Relaxed structures: Hf2ZrCN2

In Hf2ZrCN2, every Hf atom was replaced by Nb or Mo. Each began in the structure of Hf2ZrCN2, and the atoms and the lattice relaxed within its symmetry.

Hf2ZrCN2 (I4/mmm), relaxed in PBEsol (VASP):
{"group": "I4/mmm", "cell": {"a": 3.212, "c": 13.72}, "sites": [["C", "2b", 0, 0, 0.5], ["Hf", "4e", 0, 0, 0.336], ["N", "4e", 0, 0, 0.1705], ["Zr", "2a", 0, 0, 0]]}

Nb2ZrCN2 (I4/mmm), held on the lattice of Hf2ZrCN2, relaxed in PBEsol (VASP):
{"group": "I4/mmm", "cell": {"a": 3.212, "c": 13.72}, "sites": [["C", "2b", 0, 0, 0.5], ["N", "4e", 0, 0, 0.1703], ["Nb", "4e", 0, 0, 0.3415], ["Zr", "2a", 0, 0, 0]]}
